Relaxed structures: Al4P2AsSb

Hydrostatic pressure was applied to Al4P2AsSb. The atoms and the lattice relaxed at each pressure.

Al4P2AsSb (R3m), relaxed in r2SCAN (VASP):
{"group": "R3m", "cell": {"a": 4.025, "c": 39.611}, "sites": [["Al", "3a", 0, 0, 0.0038], ["Al", "3a", 0, 0, 0.2547], ["Al", "3a", 0, 0, 0.4935], ["Al", "3a", 0, 0, 0.7487], ["As", "3a", 0, 0, 0.3165], ["P", "3a", 0, 0, 0.0637], ["P", "3a", 0, 0, 0.8086], ["Sb", "3a", 0, 0, 0.5605]]}

Al4P2AsSb (R3m), relaxed in PBEsol (VASP):
{"group": "R3m", "cell": {"a": 4.022, "c": 39.578}, "sites": [["Al", "3a", 0, 0, 0.0039], ["Al", "3a", 0, 0, 0.2546], ["Al", "3a", 0, 0, 0.4934], ["Al", "3a", 0, 0, 0.7487], ["As", "3a", 0, 0, 0.3166], ["P", "3a", 0, 0, 0.0639], ["P", "3a", 0, 0, 0.8087], ["Sb", "3a", 0, 0, 0.5603]]}

Al4P2AsSb (R3m), relaxed in LDA (Quantum ESPRESSO):
{"group": "R3m", "cell": {"a": 3.99, "c": 39.25}, "sites": [["Al", "3a", 0, 0, 0.0038], ["Al", "3a", 0, 0, 0.2545], ["Al", "3a", 0, 0, 0.4936], ["Al", "3a", 0, 0, 0.7487], ["As", "3a", 0, 0, 0.3165], ["P", "3a", 0, 0, 0.0638], ["P", "3a", 0, 0, 0.8088], ["Sb", "3a", 0, 0, 0.5604]]}

Al4P2AsSb (R3m), relaxed in r2SCAN+D3(BJ) (VASP):
{"group": "R3m", "cell": {"a": 4.007, "c": 39.441}, "sites": [["Al", "3a", 0, 0, 0.0038], ["Al", "3a", 0, 0, 0.2547], ["Al", "3a", 0, 0, 0.4934], ["Al", "3a", 0, 0, 0.7487], ["As", "3a", 0, 0, 0.3166], ["P", "3a", 0, 0, 0.0637], ["P", "3a", 0, 0, 0.8086], ["Sb", "3a", 0, 0, 0.5604]]}

Al4P2AsSb (R3m), at 2 GPa, relaxed in r2SCAN (VASP):
{"group": "R3m", "cell": {"a": 3.991, "c": 39.297}, "sites": [["Al", "3a", 0, 0, 0.0038], ["Al", "3a", 0, 0, 0.2548], ["Al", "3a", 0, 0, 0.4934], ["Al", "3a", 0, 0, 0.7487], ["As", "3a", 0, 0, 0.3166], ["P", "3a", 0, 0, 0.0637], ["P", "3a", 0, 0, 0.8087], ["Sb", "3a", 0, 0, 0.5604]]}

Al4P2AsSb (R3m), at 2 GPa, relaxed in PBEsol (VASP):
{"group": "R3m", "cell": {"a": 3.986, "c": 39.256}, "sites": [["Al", "3a", 0, 0, 0.0039], ["Al", "3a", 0, 0, 0.2547], ["Al", "3a", 0, 0, 0.4932], ["Al", "3a", 0, 0, 0.7486], ["As", "3a", 0, 0, 0.3167], ["P", "3a", 0, 0, 0.0639], ["P", "3a", 0, 0, 0.8087], ["Sb", "3a", 0, 0, 0.5601]]}

Al4P2AsSb (R3m), at 2 GPa, relaxed in LDA (Quantum ESPRESSO):
{"group": "R3m", "cell": {"a": 3.956, "c": 38.928}, "sites": [["Al", "3a", 0, 0, 0.2513], ["Al", "3a", 0, 0, 0.5065], ["Al", "3a", 0, 0, 0.7455], ["Al", "3a", 0, 0, 0.9962], ["As", "3a", 0, 0, 0.6835], ["P", "3a", 0, 0, 0.1912], ["P", "3a", 0, 0, 0.9361], ["Sb", "3a", 0, 0, 0.4398]]}

Al4P2AsSb (R3m), at 2 GPa, relaxed in r2SCAN+D3(BJ) (VASP):
{"group": "R3m", "cell": {"a": 3.973, "c": 39.134}, "sites": [["Al", "3a", 0, 0, 0.0038], ["Al", "3a", 0, 0, 0.2548], ["Al", "3a", 0, 0, 0.4933], ["Al", "3a", 0, 0, 0.7486], ["As", "3a", 0, 0, 0.3166], ["P", "3a", 0, 0, 0.0638], ["P", "3a", 0, 0, 0.8087], ["Sb", "3a", 0, 0, 0.5603]]}

Al4P2AsSb (R3m), at 4 GPa, relaxed in r2SCAN (VASP):
{"group": "R3m", "cell": {"a": 3.96, "c": 39.004}, "sites": [["Al", "3a", 0, 0, 0.0038], ["Al", "3a", 0, 0, 0.2548], ["Al", "3a", 0, 0, 0.4933], ["Al", "3a", 0, 0, 0.7487], ["As", "3a", 0, 0, 0.3166], ["P", "3a", 0, 0, 0.0638], ["P", "3a", 0, 0, 0.8087], ["Sb", "3a", 0, 0, 0.5602]]}

Al4P2AsSb (R3m), at 4 GPa, relaxed in PBEsol (VASP):
{"group": "R3m", "cell": {"a": 3.949, "c": 38.993}, "sites": [["Al", "3a", 0, 0, 0.0041], ["Al", "3a", 0, 0, 0.255], ["Al", "3a", 0, 0, 0.4929], ["Al", "3a", 0, 0, 0.7486], ["As", "3a", 0, 0, 0.3168], ["P", "3a", 0, 0, 0.0641], ["P", "3a", 0, 0, 0.8086], ["Sb", "3a", 0, 0, 0.5598]]}

Al4P2AsSb (R3m), at 4 GPa, relaxed in LDA (Quantum ESPRESSO):
{"group": "R3m", "cell": {"a": 3.924, "c": 38.655}, "sites": [["Al", "3a", 0, 0, 0.2514], ["Al", "3a", 0, 0, 0.5067], ["Al", "3a", 0, 0, 0.7453], ["Al", "3a", 0, 0, 0.9961], ["As", "3a", 0, 0, 0.6834], ["P", "3a", 0, 0, 0.1912], ["P", "3a", 0, 0, 0.936], ["Sb", "3a", 0, 0, 0.44]]}

Al4P2AsSb (R3m), at 4 GPa, relaxed in r2SCAN+D3(BJ) (VASP):
{"group": "R3m", "cell": {"a": 3.944, "c": 38.852}, "sites": [["Al", "3a", 0, 0, 0.0039], ["Al", "3a", 0, 0, 0.2549], ["Al", "3a", 0, 0, 0.4933], ["Al", "3a", 0, 0, 0.7486], ["As", "3a", 0, 0, 0.3167], ["P", "3a", 0, 0, 0.0639], ["P", "3a", 0, 0, 0.8087], ["Sb", "3a", 0, 0, 0.5601]]}

Al4P2AsSb (R3m), at 8 GPa, relaxed in r2SCAN (VASP):
{"group": "R3m", "cell": {"a": 3.906, "c": 38.506}, "sites": [["Al", "3a", 0, 0, 0.2514], ["Al", "3a", 0, 0, 0.5068], ["Al", "3a", 0, 0, 0.745], ["Al", "3a", 0, 0, 0.9961], ["As", "3a", 0, 0, 0.6833], ["P", "3a", 0, 0, 0.1913], ["P", "3a", 0, 0, 0.936], ["Sb", "3a", 0, 0, 0.4401]]}

Al4P2AsSb (R3m), at 8 GPa, relaxed in PBEsol (VASP):
{"group": "R3m", "cell": {"a": 3.89, "c": 38.505}, "sites": [["Al", "3a", 0, 0, 0.0044], ["Al", "3a", 0, 0, 0.2554], ["Al", "3a", 0, 0, 0.4925], ["Al", "3a", 0, 0, 0.7485], ["As", "3a", 0, 0, 0.317], ["P", "3a", 0, 0, 0.0643], ["P", "3a", 0, 0, 0.8086], ["Sb", "3a", 0, 0, 0.5593]]}

Al4P2AsSb (R3m), at 8 GPa, relaxed in LDA (Quantum ESPRESSO):
{"group": "R3m", "cell": {"a": 3.864, "c": 38.208}, "sites": [["Al", "3a", 0, 0, 0.2514], ["Al", "3a", 0, 0, 0.5072], ["Al", "3a", 0, 0, 0.7448], ["Al", "3a", 0, 0, 0.9958], ["As", "3a", 0, 0, 0.6832], ["P", "3a", 0, 0, 0.1913], ["P", "3a", 0, 0, 0.9358], ["Sb", "3a", 0, 0, 0.4405]]}

Al4P2AsSb (R3m), at 8 GPa, relaxed in r2SCAN+D3(BJ) (VASP):
{"group": "R3m", "cell": {"a": 3.891, "c": 38.359}, "sites": [["Al", "3a", 0, 0, 0.2514], ["Al", "3a", 0, 0, 0.5069], ["Al", "3a", 0, 0, 0.745], ["Al", "3a", 0, 0, 0.996], ["As", "3a", 0, 0, 0.6832], ["P", "3a", 0, 0, 0.1913], ["P", "3a", 0, 0, 0.936], ["Sb", "3a", 0, 0, 0.4402]]}
